Computed properties of Hf2Zr3TiN6 (C2/m)

The starting structure is a calculated one from the Alexandria database (agm004595774).

We optimised the atoms and lattice with plane-wave r2SCAN in our DFT code, keeping the symmetry. We then ran the hybrid HSE06 (our DFT code) on the result. For comparison we relaxed it with PBEsol (our DFT code) and the machine-learned potential PET-OMat-S.

Computing times, on virtual CPUs of a shared AMD EPYC server
Method | k-points | One run
r2SCAN (our DFT code) | 7×7×6 | 96 s on 1 CPU
r2SCAN (VASP) | 7×7×6 | not given
PBEsol (our DFT code) | 7×7×6 | 79 s on 1 CPU
r2SCAN+SOC (our DFT code) | 7×7×6 | 2.2 min on 2 CPUs
r2SCAN-L (VASP) | 7×7×6 | not given
HSE06 (our DFT code) | 7×7×6 | 68 s on 8 CPUs
PET-OMat-S | n/a | under 1 s on 1 CPU
One run is the wall time to compute the 12-atom cell from scratch, at fixed geometry with those k-points, plus any analysis of its bands, orbitals and charges, which differs between methods.

HSE06 tends to make a metal's bands too wide and its moments too large, so a GGA is often nearer to measurement. The density of states is a broadened average over interpolated bands, and can be 20% or more from the value at the Fermi level itself.

data_Hf2Zr3TiN6
_symmetry_space_group_name_H-M 'C2/m'
_symmetry_Int_Tables_number 12
_cell_length_a 5.522
_cell_length_b 9.573
_cell_length_c 5.543
_cell_angle_alpha 90
_cell_angle_beta 109.33
_cell_angle_gamma 90
loop_
_atom_site_label
_atom_site_fract_x
_atom_site_fract_y
_atom_site_fract_z
N1 0.2479 0 0.2386
N2 0.2451 0.3341 0.2386
Ti1 0 0.5 0
Zr1 0 0 0.5
Zr2 0 0.3359 0.5
Hf1 0 0.1663 0

Property | Method and value
Formation energy (eV/atom) | r2SCAN gives −1.912, PBEsol gives −1.897, PET-OMat-S gives −1.799
Volume per atom (Å³) | r2SCAN gives 11.52, PBEsol gives 11.29, PET-OMat-S gives 11.60
Bulk modulus (GPa) | PBEsol gives 273, PET-OMat-S gives 242
Density of states within 0.4 eV of E_F (states/eV per atom) | r2SCAN gives 0.35, HSE06 gives 0.30, PBEsol gives 0.35
Shear modulus (GPa) | PBEsol gives 159, PET-OMat-S gives 133
Debye temperature from elasticity (K) | PBEsol gives 609, PET-OMat-S gives 559

It has no band gap in r2SCAN, and the states at the Fermi level are mainly Zr d and Ti d. It has none in HSE06 either.

At 0 K, PBEsol finds no imaginary vibration at the zone centre.